Relaxed structures: CaNi4O8

In CaNi4O8, one O atom in 16 (site 1 of 2) was replaced by N, F or S. All runs used one cell of 26 atoms, in which the atoms and the lattice relaxed.

CaNi4O8 (R-3m), spin-polarized, relaxed in r2SCAN0:
{"group": "R-3m", "cell": {"a": 5.597, "c": 16.755}, "sites": [["Ca", "3a", 0, 0, 0], ["Ni", "3b", 0, 0, 0.5], ["Ni", "9d", 0, 0.5, 0.5], ["O", "6c", 0, 0, 0.2225], ["O", "18h", 0.0243, 0.5121, 0.7748]]}

N substituting for O (site 1 of 2) in CaNi4O8 (R-3m), 1 in 16, spin-polarized, relaxed in r2SCAN:
{"group": "R3m", "cell": {"a": 5.63, "c": 33.368}, "sites": [["Ca", "3a", 0, 0, 0.5006], ["Ca", "3a", 0, 0, 0.9996], ["N", "3a", 0, 0, 0.8873], ["Ni", "3a", 0, 0, 0.2498], ["Ni", "3a", 0, 0, 0.75], ["Ni", "9b", 0, 0.5, 0.75], ["Ni", "9b", 0.1676, 0.3352, 0.5832], ["O", "3a", 0, 0, 0.1119], ["O", "3a", 0, 0, 0.3881], ["O", "3a", 0, 0, 0.614], ["O", "9b", 0.0144, 0.5072, 0.6122], ["O", "9b", 0.0193, 0.5097, 0.113], ["O", "9b", 0.173, 0.346, 0.2208], ["O", "9b", 0.1764, 0.3528, 0.7203]]}

N substituting for O (site 1 of 2) in CaNi4O8 (R-3m), 1 in 16, spin-polarized, relaxed in PBEsol:
{"group": "R3m", "cell": {"a": 5.634, "c": 32.987}, "sites": [["Ca", "3a", 0, 0, 0.5005], ["Ca", "3a", 0, 0, 0.9996], ["N", "3a", 0, 0, 0.8874], ["Ni", "3a", 0, 0, 0.2499], ["Ni", "3a", 0, 0, 0.75], ["Ni", "9b", 0, 0.5, 0.75], ["Ni", "9b", 0.1676, 0.3352, 0.5831], ["O", "3a", 0, 0, 0.1121], ["O", "3a", 0, 0, 0.3879], ["O", "3a", 0, 0, 0.6141], ["O", "9b", 0.0127, 0.5064, 0.6123], ["O", "9b", 0.0147, 0.5074, 0.1131], ["O", "9b", 0.1722, 0.3443, 0.2206], ["O", "9b", 0.1741, 0.3482, 0.7203]]}

F substituting for O (site 1 of 2) in CaNi4O8 (R-3m), 1 in 16, spin-polarized, relaxed in r2SCAN:
26
Lattice="-5.7216 0 0 -2.8608 -4.8694 0.0149 -2.8608 -1.6562 11.0383" pbc="T T T"
Ca -2.877 -4.87 0.048
O -5.738 -3.066 1.695
O -4.403 -0.771 1.807
O -1.351 -0.771 1.807
O -2.877 -3.258 1.877
Ni -7.142 -4.032 2.754
Ni -4.333 -4.032 2.754
Ni -5.738 -1.63 2.781
Ni -2.877 -1.618 2.777
O -5.738 -4.847 3.688
O -7.074 -2.459 3.761
O -4.402 -2.459 3.761
F -8.599 -5.011 4.008
Ca -5.738 -3.291 5.521
O -7.079 -4.053 7.312
O -4.397 -4.053 7.312
O -5.738 -1.755 7.311
O -2.877 -1.664 7.343
Ni -8.599 -4.903 8.302
Ni -5.738 -4.903 8.301
Ni -7.168 -2.468 8.292
Ni -4.307 -2.468 8.292
O -5.738 -3.271 9.242
O -10.119 -5.755 9.289
O -7.078 -5.755 9.289
O -8.599 -3.18 9.272

F substituting for O (site 1 of 2) in CaNi4O8 (R-3m), 1 in 16, spin-polarized, relaxed in PBEsol:
26
Lattice="-5.7017 0 0 -2.8508 -4.8826 0.0076 -2.8508 -1.6445 10.9257" pbc="T T T"
Ca -0.016 -0.012 0.032
O -5.718 -3.073 1.67
O -2.867 -3.297 1.822
O -4.366 -0.768 1.796
O -1.368 -0.768 1.796
Ni -7.12 -4.037 2.712
Ni -4.316 -4.037 2.712
Ni -2.867 -1.617 2.748
Ni -5.718 -1.625 2.756
O -5.718 -4.811 3.657
O -7.078 -2.462 3.711
O -4.358 -2.462 3.711
F -8.569 -5.041 3.999
Ca -5.718 -3.274 5.457
O -7.073 -4.057 7.233
O -4.363 -4.057 7.233
O -5.718 -1.714 7.242
O -2.867 -1.654 7.264
Ni -8.569 -4.905 8.211
Ni -5.718 -4.904 8.211
Ni -7.143 -2.463 8.206
Ni -4.292 -2.463 8.206
O -5.718 -3.271 9.149
O -10.064 -5.752 9.188
O -7.073 -5.752 9.188
O -8.569 -3.212 9.171

S substituting for O (site 1 of 2) in CaNi4O8 (R-3m), 1 in 16, spin-polarized, relaxed in r2SCAN:
{"group": "R3m", "cell": {"a": 5.722, "c": 33.081}, "sites": [["Ca", "3a", 0, 0, 0.5001], ["Ca", "3a", 0, 0, 0.9998], ["Ni", "3a", 0, 0, 0.251], ["Ni", "3a", 0, 0, 0.7501], ["Ni", "9b", 0.0002, 0.5001, 0.7504], ["Ni", "9b", 0.0079, 0.504, 0.2506], ["O", "3a", 0, 0, 0.1122], ["O", "3a", 0, 0, 0.3887], ["O", "3a", 0, 0, 0.6159], ["O", "9b", 0.0198, 0.5099, 0.1132], ["O", "9b", 0.0224, 0.5112, 0.6125], ["O", "9b", 0.177, 0.354, 0.721], ["O", "9b", 0.1783, 0.3565, 0.2213], ["S", "3a", 0, 0, 0.8752]]}

S substituting for O (site 1 of 2) in CaNi4O8 (R-3m), 1 in 16, spin-polarized, relaxed in PBEsol:
{"group": "R3m", "cell": {"a": 5.706, "c": 32.701}, "sites": [["Ca", "3a", 0, 0, 0.4998], ["Ca", "3a", 0, 0, 0], ["Ni", "3a", 0, 0, 0.2498], ["Ni", "3a", 0, 0, 0.7493], ["Ni", "9b", 0.1668, 0.3335, 0.5828], ["Ni", "9b", 0.1694, 0.3387, 0.0828], ["O", "3a", 0, 0, 0.3839], ["O", "3a", 0, 0, 0.6114], ["O", "3a", 0, 0, 0.8875], ["O", "9b", 0.0157, 0.5079, 0.6123], ["O", "9b", 0.017, 0.5085, 0.1119], ["O", "9b", 0.1741, 0.3482, 0.22], ["O", "9b", 0.1754, 0.3508, 0.7208], ["S", "3a", 0, 0, 0.1263]]}

S substituting for O (site 1 of 2) in CaNi4O8 (R-3m), 1 in 16, spin-polarized, relaxed in r2SCAN0:
{"group": "R3m", "cell": {"a": 5.668, "c": 33.189}, "sites": [["Ca", "3a", 0, 0, 0.0005], ["Ca", "3a", 0, 0, 0.4999], ["Ni", "3a", 0, 0, 0.2499], ["Ni", "3a", 0, 0, 0.7491], ["Ni", "9b", 0.1668, 0.3337, 0.5829], ["Ni", "9b", 0.1713, 0.3425, 0.0826], ["O", "3a", 0, 0, 0.3845], ["O", "3a", 0, 0, 0.6108], ["O", "3a", 0, 0, 0.8883], ["O", "9b", 0.0257, 0.5128, 0.612], ["O", "9b", 0.0281, 0.5141, 0.1118], ["O", "9b", 0.1789, 0.3579, 0.2205], ["O", "9b", 0.1801, 0.3603, 0.7212], ["S", "3a", 0, 0, 0.1237]]}
